Relaxed structures: KTaO3

The amount of N in KTaO3 was varied, by putting it in place of one O atom in cells of 40, 20 and 10 atoms. In each cell the atoms and the lattice relaxed.

N substituting for O in KTaO3 (Pm-3m), 4.17% N, spin-polarized, relaxed in r2SCAN:
{"group": "P4/mmm", "cell": {"a": 7.984, "c": 8.021}, "sites": [["K", "4j", 0.2496, 0.2496, 0], ["K", "4k", 0.2484, 0.2484, 0.5], ["N", "1d", 0.5, 0.5, 0.5], ["O", "1a", 0, 0, 0], ["O", "1b", 0, 0, 0.5], ["O", "1c", 0.5, 0.5, 0], ["O", "2e", 0, 0.5, 0.5], ["O", "2f", 0, 0.5, 0], ["O", "8s", 0, 0.2499, 0.25], ["O", "8t", 0.2492, 0.5, 0.2492], ["Ta", "2g", 0, 0, 0.2498], ["Ta", "2h", 0.5, 0.5, 0.2477], ["Ta", "4i", 0, 0.5, 0.2501]]}

N substituting for O in KTaO3 (Pm-3m), 4.17% N, spin-polarized, relaxed in PBEsol:
{"group": "P4/mmm", "cell": {"a": 7.975, "c": 8.007}, "sites": [["K", "4j", 0.2498, 0.2498, 0], ["K", "4k", 0.2485, 0.2485, 0.5], ["N", "1d", 0.5, 0.5, 0.5], ["O", "1a", 0, 0, 0], ["O", "1b", 0, 0, 0.5], ["O", "1c", 0.5, 0.5, 0], ["O", "2e", 0, 0.5, 0.5], ["O", "2f", 0, 0.5, 0], ["O", "8s", 0, 0.2499, 0.25], ["O", "8t", 0.2492, 0.5, 0.2493], ["Ta", "2g", 0, 0, 0.2498], ["Ta", "2h", 0.5, 0.5, 0.2485], ["Ta", "4i", 0, 0.5, 0.2501]]}

N substituting for O in KTaO3 (Pm-3m), 8.33% N, spin-polarized, relaxed in r2SCAN:
{"group": "I4/mmm", "cell": {"a": 7.989, "c": 8.059}, "sites": [["K", "8h", 0.2487, 0.2487, 0.5], ["N", "2a", 0, 0, 0], ["O", "2b", 0, 0, 0.5], ["O", "4c", 0, 0.5, 0], ["O", "16n", 0, 0.2506, 0.2509], ["Ta", "4d", 0, 0.5, 0.25], ["Ta", "4e", 0, 0, 0.252]]}

N substituting for O in KTaO3 (Pm-3m), 8.33% N, spin-polarized, relaxed in PBEsol:
{"group": "I4/mmm", "cell": {"a": 7.981, "c": 8.04}, "sites": [["K", "8h", 0.2488, 0.2488, 0.5], ["N", "2a", 0, 0, 0], ["O", "2b", 0, 0, 0.5], ["O", "4c", 0, 0.5, 0], ["O", "16n", 0, 0.2508, 0.2506], ["Ta", "4d", 0, 0.5, 0.25], ["Ta", "4e", 0, 0, 0.251]]}

N substituting for O in KTaO3 (Pm-3m), 16.7% N, spin-polarized, relaxed in r2SCAN:
{"group": "I4/mmm", "cell": {"a": 5.653, "c": 8.133}, "sites": [["K", "4c", 0, 0.5, 0], ["N", "2b", 0, 0, 0.5], ["O", "2a", 0, 0, 0], ["O", "8f", 0.25, 0.25, 0.25], ["Ta", "4e", 0, 0, 0.2476]]}

N substituting for O in KTaO3 (Pm-3m), 16.7% N, spin-polarized, relaxed in PBEsol:
{"group": "I4/mmm", "cell": {"a": 5.648, "c": 8.107}, "sites": [["K", "4c", 0, 0.5, 0], ["N", "2b", 0, 0, 0.5], ["O", "2a", 0, 0, 0], ["O", "8f", 0.25, 0.25, 0.25], ["Ta", "4e", 0, 0, 0.2483]]}
